Relaxed structures: BaAuSn3

Films of BaAuSn3 with (100) faces were cut to different thicknesses. Each has the bulk's composition, and bare surfaces. The in-plane lattice was held at the bulk's, and all atoms relaxed.

The (100) surface of BaAuSn3 (I4mm), 5.0 Å film, relaxed in r2SCAN:
10
Lattice="5.0599 0 0 0 11.1693 0 0 0 15.5059" pbc="T T F"
Sn 0 2.699 6.084
Sn 2.53 1.127 6.469
Sn 0 8.4 6.507
Ba 2.53 5.664 6.55
Au 2.53 9.563 6.997
Au 0 3.979 8.509
Ba 0 0.079 8.956
Sn 2.53 2.815 8.999
Sn 0 6.711 9.037
Sn 2.53 8.284 9.422

The (100) surface of BaAuSn3 (I4mm), 5.0 Å film, relaxed in PBEsol:
10
Lattice="5.0119 0 0 0 11.0479 0 0 0 15.5059" pbc="T T F"
Sn 0 2.696 6.109
Sn 2.506 1.112 6.455
Sn 0 8.29 6.514
Ba 2.506 5.6 6.597
Au 2.506 9.456 6.963
Au 0 3.932 8.543
Ba 0 0.076 8.908
Sn 2.506 2.766 8.992
Sn 0 6.636 9.051
Sn 2.506 8.22 9.397

The (100) surface of BaAuSn3 (I4mm), 7.5 Å film, relaxed in r2SCAN:
15
Lattice="5.0599 0 0 0 11.1693 0 0 0 18.0119" pbc="T T F"
Sn 2.53 1.176 6.396
Sn 0 2.832 6.385
Sn 0 8.471 6.457
Ba 2.53 5.523 6.615
Au 2.53 9.653 6.777
Sn 2.53 2.694 9.006
Au 0 3.915 9.006
Sn 0 6.669 9.006
Sn 2.53 8.19 9.006
Ba 0 11.166 9.006
Au 2.53 9.653 11.235
Ba 2.53 5.523 11.397
Sn 2.53 1.176 11.616
Sn 0 2.832 11.627
Sn 0 8.471 11.555

The (100) surface of BaAuSn3 (I4mm), 7.5 Å film, relaxed in PBEsol:
15
Lattice="5.0119 0 0 0 11.0479 0 0 0 18.0119" pbc="T T F"
Sn 2.506 1.16 6.401
Sn 0 2.814 6.412
Sn 0 8.374 6.474
Ba 2.506 5.463 6.669
Au 2.506 9.537 6.75
Ba 0 0.005 9.006
Sn 2.506 2.65 9.006
Au 0 3.872 9.006
Sn 0 6.592 9.006
Sn 2.506 8.125 9.006
Ba 2.506 5.463 11.343
Au 2.506 9.537 11.261
Sn 0 8.374 11.538
Sn 2.506 1.16 11.611
Sn 0 2.814 11.6

The (100) surface of BaAuSn3 (I4mm), 10.0 Å film, relaxed in r2SCAN:
20
Lattice="5.0599 0 0 0 11.1693 0 0 0 20.5178" pbc="T T F"
Sn 0 2.836 6.306
Sn 2.53 1.184 6.408
Sn 0 8.468 6.514
Ba 2.53 5.565 6.65
Au 2.53 9.653 6.813
Sn 2.53 2.747 8.944
Au 0 3.935 8.933
Sn 0 6.67 8.981
Ba 0 11.16 9.012
Sn 2.53 8.274 9.106
Sn 0 2.69 11.412
Sn 2.53 1.085 11.537
Ba 2.53 5.575 11.506
Sn 0 8.332 11.574
Au 2.53 9.519 11.585
Au 0 4.068 13.705
Ba 0 11.149 13.868
Sn 2.53 2.883 14.004
Sn 0 6.768 14.11
Sn 2.53 8.421 14.212

The (100) surface of BaAuSn3 (I4mm), 10.0 Å film, relaxed in PBEsol:
20
Lattice="5.0119 0 0 0 11.0479 0 0 0 20.5178" pbc="T T F"
Sn 0 2.818 6.344
Sn 2.506 1.162 6.424
Sn 0 8.371 6.54
Ba 2.506 5.51 6.718
Au 2.506 9.536 6.807
Au 0 3.893 8.946
Sn 2.506 2.71 8.955
Sn 0 6.591 8.995
Ba 0 11.046 9.027
Sn 2.506 8.196 9.113
Sn 0 2.672 11.404
Sn 2.506 1.067 11.523
Ba 2.506 5.523 11.491
Sn 0 8.234 11.563
Au 2.506 9.417 11.572
Au 0 4.012 13.711
Ba 0 11.034 13.8
Sn 2.506 2.847 13.978
Sn 0 6.686 14.093
Sn 2.506 8.342 14.174
